Relaxed structures: Ca2GaAl2

One point defect at a time was put into Ca2GaAl2: Al vacancy (4-fold site); Ga-on-Al antisite (9-fold site); Ca vacancy (15-fold site). The perfect cell has 30 atoms. Its lattice was held, and the atoms relaxed.

Ca2GaAl2 (C2/m), relaxed in r2SCAN+SOC:
{"group": "C2/m", "cell": {"a": 10.939, "b": 4.478, "c": 11.088, "beta": 117.37}, "sites": [["Al", "4i", 0.0144, 0.5, 0.886], ["Al", "4i", 0.1466, 0.5, 0.552], ["Ca", "4i", 0.0079, 0, 0.3306], ["Ca", "4i", 0.1908, 0, 0.1096], ["Ga", "4i", 0.2187, 0.5, 0.3421]]}

A neutral Al vacancy (4-fold site) in Ca2GaAl2 (C2/m), 30-atom cell, relaxed in r2SCAN:
29
Lattice="5.4702 6.7197 -0.0073 -5.4702 6.7197 0.0073 -5.0937 0 9.8488" pbc="T T T"
Ca 1.539 4.505 1.11
Ca -3.927 6.72 1.093
Al -0.733 6.72 1.059
Ca 1.539 8.935 1.11
Al -0.716 2.263 1.157
Al -0.716 11.176 1.157
Ca -1.624 4.55 3.251
Ca -6.974 6.72 3.313
Ga 0.714 6.72 3.282
Ca -1.624 8.89 3.251
Ga -4.855 4.424 3.399
Ga -4.855 9.015 3.399
Al -3.895 2.203 4.424
Al -3.895 11.236 4.424
Al -1.232 2.237 5.443
Al -0.952 6.72 5.419
Al -1.232 11.203 5.443
Ca -3.524 4.617 6.404
Ca -3.524 8.822 6.404
Ga -0.237 4.448 6.502
Ga -0.237 8.991 6.502
Ga -5.972 6.72 6.63
Ca 1.964 6.72 6.688
Al -4.362 2.308 8.748
Al -4.374 6.72 8.662
Al -4.362 11.132 8.748
Ca -6.654 4.431 8.775
Ca -1.159 6.72 8.752
Ca -6.654 9.009 8.775

A neutral Al vacancy (4-fold site) in Ca2GaAl2 (C2/m), 30-atom cell, relaxed in PBEsol:
29
Lattice="5.4251 6.6797 0.0012 -5.4251 6.6797 -0.0012 -5.0366 0 9.7295" pbc="T T T"
Al -0.714 2.242 1.149
Ca 1.536 4.47 1.094
Ca -3.887 6.68 1.071
Al -0.73 6.68 1.05
Ca 1.536 8.889 1.094
Al -0.714 11.117 1.149
Ca -1.599 4.513 3.215
Ca -1.599 8.846 3.215
Ca -6.935 6.68 3.264
Ga 0.712 6.68 3.254
Ga -4.794 4.438 3.372
Ga -4.794 8.921 3.372
Al -3.839 2.202 4.356
Al -3.839 11.158 4.356
Al -1.236 2.223 5.39
Al -0.992 6.68 5.36
Al -1.236 11.136 5.39
Ca -3.485 4.586 6.335
Ca -3.485 8.773 6.335
Ga -0.235 4.422 6.417
Ga -0.235 8.938 6.417
Ga -5.907 6.68 6.537
Ca 1.95 6.68 6.594
Al -4.297 2.295 8.628
Al -4.304 6.68 8.558
Ca -1.132 6.68 8.649
Al -4.297 11.064 8.628
Ca -6.581 4.405 8.671
Ca -6.581 8.954 8.671

A neutral Al vacancy (4-fold site) in Ca2GaAl2 (C2/m), 30-atom cell, relaxed in r2SCAN+SOC:
29
Lattice="5.4697 6.7177 -0.0048 -5.4697 6.7177 0.0048 -5.0889 0 9.8513" pbc="T T T"
Ca 1.54 4.503 1.113
Ca -3.926 6.718 1.09
Al -0.732 6.718 1.058
Ca 1.54 8.932 1.113
Al -0.715 2.263 1.157
Al -0.715 11.173 1.157
Ca -1.625 4.549 3.251
Ca -6.973 6.718 3.312
Ga 0.716 6.718 3.282
Ca -1.625 8.886 3.251
Ga -4.855 4.422 3.397
Ga -4.855 9.014 3.397
Al -3.895 2.202 4.426
Al -3.895 11.233 4.426
Al -1.228 2.237 5.445
Al -0.946 6.718 5.421
Al -1.228 11.199 5.445
Ca -3.52 4.616 6.405
Ca -3.52 8.82 6.405
Ga -0.234 4.447 6.506
Ga -0.234 8.988 6.506
Ga -5.969 6.718 6.631
Ca 1.967 6.718 6.693
Al -4.37 6.718 8.663
Al -4.357 2.308 8.751
Ca -6.649 4.429 8.776
Ca -1.154 6.718 8.754
Ca -6.649 9.007 8.776
Al -4.357 11.127 8.751

A neutral Ga-on-Al antisite (9-fold site) in Ca2GaAl2 (C2/m), 30-atom cell, relaxed in r2SCAN:
30
Lattice="5.4702 6.7197 -0.0073 -5.4702 6.7197 0.0073 -5.0937 0 9.8488" pbc="T T T"
Al -0.738 2.225 1.122
Ca 1.507 4.51 1.083
Ca -3.906 6.72 1.08
Ga -0.762 6.72 1.099
Ca 1.507 8.93 1.083
Al -0.738 11.215 1.122
Ca -1.592 4.501 3.225
Ca -1.592 8.938 3.225
Ca -7.065 6.72 3.27
Ga -4.818 4.477 3.369
Ga 0.639 6.72 3.359
Ga -4.818 8.962 3.369
Al -3.885 2.241 4.412
Al -3.887 6.72 4.421
Al -3.885 11.199 4.412
Al -1.208 2.247 5.432
Al -1.206 6.72 5.432
Al -1.208 11.192 5.432
Ga -0.27 4.481 6.478
Ga -5.745 6.72 6.484
Ga -0.27 8.959 6.478
Ca -3.493 4.481 6.597
Ca 1.978 6.72 6.594
Ca -3.493 8.959 6.597
Al -4.353 2.249 8.733
Al -4.362 6.72 8.738
Al -4.353 11.19 8.733
Ca -6.621 4.492 8.795
Ca -1.148 6.72 8.761
Ca -6.621 8.948 8.795

A neutral Ga-on-Al antisite (9-fold site) in Ca2GaAl2 (C2/m), 30-atom cell, relaxed in PBEsol:
30
Lattice="5.4251 6.6797 0.0012 -5.4251 6.6797 -0.0012 -5.0366 0 9.7295" pbc="T T T"
Al -0.741 2.211 1.116
Ca 1.5 4.479 1.07
Ca -3.869 6.68 1.06
Ga -0.759 6.68 1.093
Ca 1.5 8.88 1.07
Al -0.741 11.148 1.116
Ca -1.572 4.473 3.194
Ca -7 6.68 3.228
Ca -1.572 8.886 3.194
Ga -4.765 4.451 3.327
Ga 0.645 6.68 3.322
Ga -4.765 8.908 3.327
Al -3.831 2.227 4.347
Al -3.831 11.133 4.347
Al -3.834 6.68 4.357
Al -1.206 2.233 5.379
Al -1.204 6.68 5.378
Al -1.206 11.126 5.379
Ga -0.267 4.454 6.401
Ga -5.696 6.68 6.4
Ga -0.267 8.905 6.401
Ca -3.457 4.454 6.51
Ca 1.969 6.68 6.516
Ca -3.457 8.905 6.51
Al -4.293 2.235 8.62
Al -4.302 6.68 8.625
Al -4.293 11.125 8.62
Ca -6.554 4.465 8.687
Ca -1.127 6.68 8.662
Ca -6.554 8.895 8.687

A neutral Ga-on-Al antisite (9-fold site) in Ca2GaAl2 (C2/m), 30-atom cell, relaxed in r2SCAN+SOC:
30
Lattice="5.4697 6.7177 -0.0048 -5.4697 6.7177 0.0048 -5.0889 0 9.8513" pbc="T T T"
Al -0.738 2.224 1.123
Ca 1.508 4.509 1.085
Ca -3.905 6.718 1.079
Ga -0.762 6.718 1.1
Ca 1.508 8.926 1.085
Al -0.738 11.211 1.123
Ca -1.591 4.5 3.226
Ca -1.591 8.935 3.226
Ca -7.063 6.718 3.269
Ga -4.815 4.476 3.367
Ga 0.641 6.718 3.36
Ga -4.815 8.959 3.367
Al -3.884 2.24 4.413
Al -3.886 6.718 4.421
Al -3.884 11.195 4.413
Al -1.204 2.247 5.434
Al -1.202 6.718 5.434
Al -1.204 11.189 5.434
Ga -0.268 4.479 6.482
Ga -5.742 6.718 6.486
Ga -0.268 8.956 6.482
Ca -3.49 4.479 6.598
Ca 1.982 6.718 6.598
Ca -3.49 8.956 6.598
Al -4.348 2.249 8.735
Al -4.357 6.718 8.74
Al -4.348 11.187 8.735
Ca -6.617 4.49 8.796
Ca -1.144 6.718 8.764
Ca -6.617 8.945 8.796

A neutral Ca vacancy (15-fold site) in Ca2GaAl2 (C2/m), 30-atom cell, relaxed in r2SCAN:
29
Lattice="5.4702 6.7197 -0.0073 -5.4702 6.7197 0.0073 -5.0937 0 9.8488" pbc="T T T"
Ca 1.586 4.543 1.129
Ca -3.956 6.72 1.121
Al -0.735 6.72 1.139
Ca 1.586 8.897 1.129
Al -0.703 2.266 1.152
Al -0.703 11.173 1.152
Ga -4.791 4.461 3.348
Ca -1.59 4.507 3.281
Ca -1.59 8.933 3.281
Ga -4.791 8.978 3.348
Ga 0.631 6.72 3.403
Al -3.871 2.227 4.401
Al -4.022 6.72 4.429
Al -3.871 11.212 4.401
Al -1.187 2.143 5.338
Al -1.187 11.296 5.338
Al -1.251 6.72 5.467
Ga -0.296 4.453 6.475
Ca 1.975 6.72 6.524
Ga -0.296 8.986 6.475
Ca -3.502 4.468 6.567
Ga -5.756 6.72 6.556
Ca -3.502 8.971 6.567
Al -4.374 2.234 8.718
Al -4.337 6.72 8.742
Ca -1.152 6.72 8.728
Al -4.374 11.205 8.718
Ca -6.638 4.496 8.769
Ca -6.638 8.944 8.769

A neutral Ca vacancy (15-fold site) in Ca2GaAl2 (C2/m), 30-atom cell, relaxed in PBEsol:
29
Lattice="5.4251 6.6797 0.0012 -5.4251 6.6797 -0.0012 -5.0366 0 9.7295" pbc="T T T"
Ca 1.553 4.49 1.1
Ca -3.907 6.68 1.093
Al -0.735 6.68 1.13
Ca 1.553 8.87 1.1
Al -0.727 2.205 1.167
Al -0.727 11.155 1.167
Ca -1.562 4.475 3.245
Ca -1.562 8.884 3.245
Ga -4.726 4.439 3.309
Ga -4.726 8.92 3.309
Ga 0.648 6.68 3.36
Al -3.807 2.213 4.333
Al -3.807 11.147 4.333
Al -3.94 6.68 4.376
Al -1.18 2.124 5.279
Al -1.18 11.235 5.279
Al -1.254 6.68 5.408
Ga -0.29 4.426 6.389
Ca 1.964 6.68 6.448
Ga -0.29 8.934 6.389
Ca -3.464 4.435 6.488
Ga -5.704 6.68 6.478
Ca -3.464 8.924 6.488
Al -4.323 2.21 8.607
Al -4.278 6.68 8.63
Ca -1.137 6.68 8.633
Al -4.323 11.149 8.607
Ca -6.574 4.461 8.668
Ca -6.574 8.899 8.668

A neutral Ca vacancy (15-fold site) in Ca2GaAl2 (C2/m), 30-atom cell, relaxed in r2SCAN+SOC:
29
Lattice="5.4697 6.7177 -0.0048 -5.4697 6.7177 0.0048 -5.0889 0 9.8513" pbc="T T T"
Ca 1.586 4.54 1.129
Ca -3.956 6.718 1.12
Al -0.735 6.718 1.14
Ca 1.586 8.895 1.129
Al -0.703 2.266 1.153
Al -0.703 11.169 1.153
Ga -4.788 4.46 3.346
Ca -1.588 4.505 3.283
Ca -1.588 8.93 3.283
Ga -4.788 8.975 3.346
Ga 0.635 6.718 3.402
Al -3.868 2.226 4.4
Al -4.023 6.718 4.429
Al -3.868 11.209 4.4
Al -1.183 2.142 5.341
Al -1.183 11.293 5.341
Al -1.247 6.718 5.47
Ga -0.294 4.452 6.479
Ca 1.978 6.718 6.527
Ga -0.294 8.983 6.479
Ca -3.498 4.467 6.568
Ga -5.753 6.718 6.56
Ca -3.498 8.969 6.568
Al -4.37 2.235 8.719
Al -4.331 6.718 8.744
Ca -1.147 6.718 8.734
Al -4.37 11.2 8.719
Ca -6.636 4.496 8.77
Ca -6.636 8.939 8.77
